Relaxed structures: Mg3CdZn4O8

The amount of Al in Mg3CdZn4O8 was varied, by putting it in place of one Zn atom (site 2 of 3) in cells of 32 and 16 atoms. In each cell the atoms and the lattice relaxed.

Mg3CdZn4O8 (C2), relaxed in PBEsol:
{"group": "C2", "cell": {"a": 7.81, "b": 7.973, "c": 6.595, "beta": 90.03}, "sites": [["Cd", "2a", 0, 0.1854, 0], ["Mg", "2b", 0, 0.1776, 0.5], ["Mg", "4c", 0.1757, 0.5021, 0.746], ["O", "4c", 0.0011, 0.6852, 0.2528], ["O", "4c", 0.0015, 0.3277, 0.2712], ["O", "4c", 0.181, 0.0035, 0.4976], ["O", "4c", 0.1941, 0.9805, 0.0003], ["Zn", "2a", 0, 0.8139, 0], ["Zn", "2b", 0, 0.8218, 0.5], ["Zn", "4c", 0.1841, 0.5016, 0.2556]]}

Mg3CdZn4O8 (C2), relaxed in r2SCAN+D3(BJ)-ATM:
{"group": "C2", "cell": {"a": 7.764, "b": 7.938, "c": 6.606, "beta": 90.01}, "sites": [["Cd", "2a", 0, 0.186, 0], ["Mg", "2b", 0, 0.1779, 0.5], ["Mg", "4c", 0.1759, 0.502, 0.7451], ["O", "4c", 0, 0.6856, 0.7471], ["O", "4c", 0.0007, 0.327, 0.2723], ["O", "4c", 0.1815, 0.0044, 0.4974], ["O", "4c", 0.1959, 0.9798, 0.0015], ["Zn", "2a", 0, 0.8133, 0], ["Zn", "2b", 0, 0.8218, 0.5], ["Zn", "4c", 0.184, 0.5017, 0.2555]]}

Al substituting for Zn (site 2 of 3) in Mg3CdZn4O8 (C2), 12.5% Al, relaxed in r2SCAN:
32
Lattice="7.7729 -0.0643 0.0021 0.0659 -7.9994 0.003 3.8517 3.9701 -6.591" pbc="T T T"
O 10.175 -3.897 -6.562
Zn 3.935 -2.533 -6.573
Cd 7.789 -1.561 -6.564
Zn 6.357 -4.08 -4.915
Mg 9.16 -4.094 -4.893
O 3.886 -1.499 -4.914
Zn 10.233 -0.092 -4.906
Mg 5.259 -0.036 -4.93
O 7.719 2.44 -4.926
O 7.795 -2.702 -4.766
O 3.892 1.364 -4.802
Mg 3.904 -5.457 -3.283
O 5.288 -4.052 -3.271
Zn 3.931 -2.578 -3.286
Mg 7.797 -1.495 -3.281
O 6.382 -0.111 -3.32
O 9.185 -0.097 -3.265
Zn 7.79 1.344 -3.303
O 2.407 -4.098 -3.155
O 3.972 -6.646 -1.79
O 7.957 -2.786 -1.808
O 7.957 -5.445 -1.666
Mg 6.414 -4.079 -1.686
Al 1.404 -4.026 -1.685
O 3.872 -1.508 -1.661
Mg 2.53 -0.033 -1.673
Zn 5.313 -0.045 -1.683
O 2.293 -3.903 -0.149
O 1.576 -7.831 -0.019
O 5.431 -3.853 -0.019
Zn 3.912 -2.543 -0.012
Cd 7.746 -1.534 -0.014

Al substituting for Zn (site 2 of 3) in Mg3CdZn4O8 (C2), 12.5% Al, relaxed in PBEsol:
32
Lattice="7.7862 -0.0619 0.0034 0.0635 -7.999 0.0027 3.8584 3.9708 -6.5822" pbc="T T T"
O 10.206 -3.907 -6.565
Zn 3.94 -2.534 -6.565
Cd 7.796 -1.557 -6.558
Zn 6.366 -4.076 -4.905
Mg 9.177 -4.092 -4.897
O 3.88 -1.5 -4.908
Zn 10.244 -0.091 -4.898
Mg 5.266 -0.039 -4.923
O 7.724 2.445 -4.92
O 7.803 -2.698 -4.768
O 3.888 1.36 -4.803
Mg 3.91 -5.454 -3.283
O 5.295 -4.043 -3.269
Zn 3.933 -2.578 -3.281
Mg 7.809 -1.488 -3.277
O 6.394 -0.097 -3.312
O 9.199 -0.085 -3.259
Zn 7.803 1.352 -3.299
O 2.414 -4.09 -3.159
O 3.984 -6.646 -1.783
O 7.967 -2.781 -1.8
O 7.969 -5.446 -1.661
Mg 6.42 -4.079 -1.676
Al 1.411 -4.026 -1.682
O 3.886 -1.508 -1.657
Mg 2.535 -0.033 -1.666
Zn 5.326 -0.046 -1.68
O 2.307 -3.904 -0.143
O 1.57 -7.833 -0.011
O 5.424 -3.859 -0.009
Zn 3.916 -2.544 -0.008
Cd 7.772 -1.533 -0.012

Al substituting for Zn (site 2 of 3) in Mg3CdZn4O8 (C2), 12.5% Al, relaxed in r2SCAN+D3(BJ)-ATM:
32
Lattice="7.7427 -0.0726 0.0018 0.0744 -7.9711 0.0027 3.8326 3.9515 -6.5863" pbc="T T T"
O 10.133 -3.892 -6.557
Zn 3.922 -2.527 -6.569
Cd 7.764 -1.567 -6.558
Zn 6.334 -4.077 -4.913
Mg 9.13 -4.09 -4.888
O 3.872 -1.499 -4.911
Zn 10.193 -0.104 -4.902
Mg 5.243 -0.041 -4.929
O 7.683 2.42 -4.922
O 7.769 -2.7 -4.761
O 3.881 1.358 -4.799
Mg 3.895 -5.442 -3.282
O 5.275 -4.041 -3.269
Zn 3.919 -2.572 -3.285
Mg 7.767 -1.499 -3.279
O 6.355 -0.12 -3.318
O 9.151 -0.104 -3.262
Zn 7.758 1.332 -3.299
O 2.403 -4.088 -3.155
O 3.966 -6.624 -1.79
O 7.933 -2.782 -1.808
O 7.93 -5.437 -1.665
Mg 6.394 -4.075 -1.686
Al 1.407 -4.013 -1.684
O 3.854 -1.509 -1.66
Zn 5.293 -0.052 -1.682
Mg 2.518 -0.037 -1.671
O 2.29 -3.894 -0.148
O 1.578 -7.804 -0.02
O 5.42 -3.839 -0.02
Zn 3.901 -2.538 -0.011
Cd 7.707 -1.539 -0.017

Al substituting for Zn (site 2 of 3) in Mg3CdZn4O8 (C2), 25% Al, relaxed in r2SCAN:
16
Lattice="3.9431 -4.0813 0.0179 3.8008 3.9425 -0.0005 0.0146 -0.0151 6.5823" pbc="T T T"
Cd 3.761 2.443 0.018
O 3.868 -1.569 1.687
Zn 2.436 -0.085 1.67
Mg 5.245 -0.092 1.677
O 3.877 1.292 1.83
Zn 3.986 -2.652 3.305
O 1.381 -0.039 3.331
Mg 3.813 2.492 3.318
O 6.269 -0.204 3.442
O 4.039 1.203 4.765
O 4.041 -1.459 4.929
Mg 2.506 -0.092 4.91
Al 5.25 -0.097 4.905
O 6.13 0.059 6.443
Zn 3.969 -2.604 6.595
O 1.511 0.156 6.555

Al substituting for Zn (site 2 of 3) in Mg3CdZn4O8 (C2), 25% Al, relaxed in PBEsol:
16
Lattice="3.9459 -4.0747 0.0138 3.8094 3.9418 0.0011 0.0125 -0.0105 6.5806" pbc="T T T"
Zn 3.96 -2.582 0.014
Cd 3.773 2.443 0.01
O 3.863 -1.562 1.685
Zn 2.436 -0.081 1.672
Mg 5.252 -0.087 1.671
O 3.874 1.3 1.815
Zn 3.987 -2.64 3.302
O 1.383 -0.027 3.327
Mg 3.82 2.499 3.313
O 6.281 -0.188 3.432
O 4.045 1.21 4.768
O 4.047 -1.457 4.928
Mg 2.504 -0.088 4.915
Al 5.265 -0.093 4.904
O 6.156 0.058 6.445
O 1.499 0.151 6.563

Al substituting for Zn (site 2 of 3) in Mg3CdZn4O8 (C2), 25% Al, relaxed in r2SCAN+D3(BJ)-ATM:
16
Lattice="3.9373 -4.0755 0.0188 3.7769 3.9192 -0.0004 0.0154 -0.0158 6.5763" pbc="T T T"
Cd 3.727 2.422 0.018
O 3.856 -1.574 1.687
Zn 2.426 -0.097 1.668
Mg 5.23 -0.101 1.676
O 3.865 1.28 1.829
Zn 3.98 -2.651 3.302
O 1.379 -0.038 3.328
Mg 3.789 2.473 3.315
O 6.245 -0.22 3.439
O 4.024 1.192 4.76
O 4.025 -1.466 4.925
Mg 2.495 -0.103 4.906
Al 5.232 -0.107 4.901
O 6.106 0.048 6.438
O 1.508 0.152 6.55
Zn 3.966 -2.603 6.59
